Pd3TeS3Se2 (Cm)

This crystal was derived from Pt3TeS3Se2 (Cm; itself made from PtSSe by substitution) by replacing Pt by Pd.

r2SCAN+D3(BJ): meta-GGA DFT (our DFT code), gave the structure
HSE06+D3(BJ): hybrid DFT (our DFT code), relaxed for itself
rVV10: plane-wave DFT (our DFT code), relaxed for itself

Computing times, on virtual CPUs of a shared AMD EPYC server
Method | k-points | One run
r2SCAN+D3(BJ) (our DFT code) | 9×9×4 | 3.5 min on 1 CPU
rVV10 (our DFT code) | 9×9×4 | 2.3 min on 1 CPU
r2SCAN-L (VASP) | 9×9×4 | not given
TPSS (VASP) | 9×9×4 | not given
HSE06+D3(BJ) (our DFT code) | 9×9×4 | 1.7 min on 8 CPUs
PBEsol+DMFT (w2dynamics) | 10×10×4 | not given
One run is the wall time to compute the 9-atom cell from scratch, at fixed geometry with those k-points, plus any analysis of its bands, orbitals and charges, which differs between methods. DMFT's k-points and times are for primitive cells, which can have fewer atoms, and one run covers its bands and all the iterations of its loop.

The formation energy's elemental references include the S8 molecule. HSE06+D3(BJ) (our DFT code): In tests on layered crystals, this functional made a layer's own lattice about 1% too small, and put the layers about 3% too close. HSE06+D3(BJ) tends to make a metal's bands too wide and its moments too large, so a GGA is often nearer to measurement. The density of states is a broadened average over interpolated bands, and can be 20% or more from the value at the Fermi level itself.

The crystal is monoclinic (Cm). Its primitive cell in JSON:
{"lattice_angstrom": [[5.7727, -1.8549, 0.3404], [5.7727, 1.8549, 0.3404], [-0.8779, 0.0, 7.9463]], "species": ["S", "S", "S", "Se", "Se", "Te", "Pd", "Pd", "Pd"], "fractional": [[0.3546, 0.3546, 0.9746], [0.689, 0.689, 0.6497], [0.0298, 0.0298, 0.3052], [0.0849, 0.0849, 0.9065], [0.4214, 0.4214, 0.5825], [0.7655, 0.7655, 0.236], [0.8827, 0.8827, 0.7816], [0.2205, 0.2205, 0.4552], [0.5516, 0.5516, 0.1086]]}

Formation energy (eV/atom): r2SCAN+D3(BJ) gives −0.316, HSE06+D3(BJ) gives −0.343, rVV10 gives −0.283
Volume per atom (Å³): r2SCAN+D3(BJ) gives 19.03, HSE06+D3(BJ) gives 17.85, rVV10 gives 20.26
Bulk modulus (GPa): rVV10 gives 63
Density of states at E_F (states/eV per atom): r2SCAN+D3(BJ) gives 0.38, HSE06+D3(BJ) gives 0.29, rVV10 gives 0.43

It has no band gap in r2SCAN+D3(BJ), and the states at the Fermi level are mainly S p, Pd d and Se p. It has none in HSE06+D3(BJ) either. Dynamical mean-field theory (PBEsol+DMFT in w2dynamics; U = 5.1 eV and J = 0.7 eV on Pd d; a static U of 3 eV on S p and 3 eV on Se p and 2 eV on Te p) describes the paramagnet at 600 K. Such results depend on U and J, and some true Mott insulators stay metals. The paramagnet is a Fermi liquid. It has a mass enhancement of 1.0 and no large unscreened d moment.

At 0 K, r2SCAN+D3(BJ) finds no imaginary vibration at the zone centre.